ZrTi6N7 (I4/mmm)

The starting structure is that of TiN (Fm-3m), with 1/7 of the Ti replaced by Zr in one ordered arrangement.

Method
Our DFT code relaxed the cell in r2SCAN, with our DFT code's soft PAW datasets, plane waves to 500 eV, Gaussian smearing of 0.1 eV. A copy was also relaxed with PBEsol (our DFT code), the machine-learned potential PET-OMat-S and the hybrid HSE06 (our DFT code).

Computing times, on virtual CPUs of a shared AMD EPYC server
Method | k-points | One run
r2SCAN (our DFT code) | 11×11×11 | 73 s on 2 CPUs
r2SCAN (VASP) | 11×11×11 | not given
PBEsol (our DFT code) | 11×11×11 | 73 s on 1 CPU
r2SCAN+SOC (our DFT code) | 11×11×11 | 92 s on 6 CPUs
HSE06 (our DFT code) | 10×10×10 | 44 s on 16 CPUs
PET-OMat-S | n/a | under 1 s on 1 CPU
One run is the wall time to compute the 14-atom cell from scratch, at fixed geometry with those k-points, plus any analysis of its bands, orbitals and charges, which differs between methods.

HSE06 tends to make a metal's bands too wide and its moments too large, so a GGA is often nearer to measurement. The density of states is a broadened average over interpolated bands, and can be 20% or more from the value at the Fermi level itself.

Structure
data_ZrTi6N7
_symmetry_space_group_name_H-M 'I4/mmm'
_symmetry_Int_Tables_number 139
_cell_length_a 3.044
_cell_length_b 3.044
_cell_length_c 30.005
_cell_angle_alpha 90
_cell_angle_beta 90
_cell_angle_gamma 90
loop_
_atom_site_label
_atom_site_fract_x
_atom_site_fract_y
_atom_site_fract_z
N1 0 0 0.1451
N2 0 0 0.2848
N3 0 0 0.425
N4 0 0 0
Ti1 0 0 0.0767
Ti2 0 0 0.3549
Ti3 0 0 0.2148
Zr1 0 0 0.5

Properties
Property | r2SCAN | PBEsol | PET-OMat-S | HSE06
Formation energy (eV/atom) | −1.909 | −1.886 | −1.754 | −1.798
Bulk modulus (GPa) | n/a | 287 | 264 | n/a
Density of states within 0.4 eV of E_F (states/eV per atom) | 0.41 | 0.41 | n/a | 0.33
Shear modulus (GPa) | n/a | 193 | 148 | n/a

Stability
At 0 K, PBEsol finds no imaginary vibration at the zone centre.